Relaxed structures: CuGeO3

In CuGeO3, a fraction x of the Ge atoms was replaced by Sn. Every composition used one cell of 10 atoms with 2 of these sites, and the atoms and the lattice relaxed.

Cu2SnGeO6 (Pmm2), spin-polarized, not the ground state, relaxed in r2SCAN+D3(BJ) (doubtful: two programs disagree under rVV10):
{"group": "Pmm2", "cell": {"a": 3.039, "b": 7.846, "c": 4.982}, "sites": [["Cu", "2g", 0, 0.2545, 0.0123], ["Ge", "1d", 0.5, 0.5, 0.4532], ["O", "1a", 0, 0, 0.2901], ["O", "1b", 0, 0.5, 0.6406], ["O", "2h", 0.5, 0.1929, 0.7845], ["O", "2h", 0.5, 0.3197, 0.2437], ["Sn", "1c", 0.5, 0, 0.5351]]}

Cu2SnGeO6 (Pmm2), spin-polarized, not the ground state, relaxed in rVV10 (doubtful: two programs disagree under rVV10):
{"group": "Pmm2", "cell": {"a": 3.101, "b": 8.019, "c": 5.064}, "sites": [["Cu", "2g", 0, 0.2546, 0.0122], ["Ge", "1d", 0.5, 0.5, 0.4507], ["O", "1a", 0, 0, 0.2921], ["O", "1b", 0, 0.5, 0.6405], ["O", "2h", 0.5, 0.1955, 0.7846], ["O", "2h", 0.5, 0.3186, 0.2425], ["Sn", "1c", 0.5, 0, 0.5381]]}

Cu2SnGeO6 (Pmm2), spin-polarized, not the ground state, relaxed in HSE06+D3(BJ):
{"group": "Pmm2", "cell": {"a": 3.03, "b": 7.895, "c": 4.956}, "sites": [["Cu", "2g", 0, 0.255, 0.0113], ["Ge", "1d", 0.5, 0.5, 0.452], ["O", "1a", 0, 0, 0.2941], ["O", "1b", 0, 0.5, 0.6405], ["O", "2h", 0.5, 0.1899, 0.7851], ["O", "2h", 0.5, 0.3225, 0.2416], ["Sn", "1c", 0.5, 0, 0.5373]]}

CuSnO3 (Pmma), spin-polarized, unstable to distortion according to a learned potential, relaxed in rVV10 (doubtful: two programs disagree under rVV10):
{"group": "Pmma", "cell": {"a": 6.861, "b": 3.525, "c": 5.039}, "sites": [["Cu", "2a", 0, 0, 0], ["O", "2e", 0.25, 0, 0.7769], ["O", "4j", 0.0474, 0.5, 0.2473], ["Sn", "2f", 0.25, 0.5, 0.5549]]}

CuSnO3 (Pmma), spin-polarized, unstable to distortion according to a learned potential, relaxed in HSE06+D3(BJ):
{"group": "Pmma", "cell": {"a": 6.495, "b": 3.533, "c": 4.936}, "sites": [["Cu", "2a", 0, 0, 0], ["O", "2e", 0.25, 0, 0.7805], ["O", "4j", 0.048, 0.5, 0.2527], ["Sn", "2f", 0.25, 0.5, 0.5654]]}
